Relaxed structures: SnS2

In strained SnS2, one Sn atom in 9 was replaced by Al or Sb. All runs used one cell of 27 atoms, in which the atoms and the lattice normal to the strained plane relaxed.

SnS2 (P-3m1), under -1.2% of biaxial strain in the (0001) plane, relaxed in PBE+D3(BJ) (VASP):
{"group": "P-3m1", "cell": {"a": 3.623, "c": 5.859}, "sites": [["S", "2d", "1/3", "2/3", 0.2549], ["Sn", "1a", 0, 0, 0]]}

Al substituting for Sn in SnS2 (P-3m1), under -1.2% of biaxial strain in the (0001) plane, 1 in 9, relaxed in PBE+D3(BJ) (VASP):
{"group": "R-3m", "cell": {"a": 10.87, "c": 16.895}, "sites": [["Al", "3a", 0, 0, 0], ["S", "18h", 0.1054, 0.2108, 0.9152], ["S", "18h", 0.1092, 0.5546, 0.9118], ["S", "18h", 0.1104, 0.2208, 0.5795], ["Sn", "6c", 0, 0, 0.3309], ["Sn", "18f", 0, 0.3293, 0]]}

Sb substituting for Sn in SnS2 (P-3m1), under -1.2% of biaxial strain in the (0001) plane, 1 in 9, spin-polarized, relaxed in PBE+D3(BJ) (VASP):
{"group": "R-3m", "cell": {"a": 10.87, "c": 17.566}, "sites": [["S", "18h", 0.1074, 0.5537, 0.58], ["S", "18h", 0.1111, 0.5555, 0.9149], ["S", "18h", 0.1111, 0.2221, 0.5817], ["Sb", "3a", 0, 0, 0], ["Sn", "6c", 0, 0, 0.3333], ["Sn", "18f", 0, 0.3337, 0]]}
